Relaxed structures: NiZn

In NiZn, every Zn atom was replaced by Mg, Mn or Ga. Each began in the structure of NiZn, and the atoms and the lattice relaxed within its symmetry.

NiZn (Pm-3m), unstable to distortion according to a learned potential, relaxed in PBE (our DFT code):
{"group": "Pm-3m", "cell": {"a": 2.891}, "sites": [["Ni", "1a", 0, 0, 0], ["Zn", "1b", 0.5, 0.5, 0.5]]}

NiMn (Pm-3m), held on the lattice of NiZn, spin-polarized, relaxed in PBE (our DFT code):
{"group": "Pm-3m", "cell": {"a": 2.891}, "sites": [["Mn", "1b", 0.5, 0.5, 0.5], ["Ni", "1a", 0, 0, 0]]}

NiMn (Pm-3m), held on the lattice of NiZn, spin-polarized, relaxed in PBEsol (GPAW):
{"group": "Pm-3m", "cell": {"a": 2.843}, "sites": [["Mn", "1b", 0.5, 0.5, 0.5], ["Ni", "1a", 0, 0, 0]]}
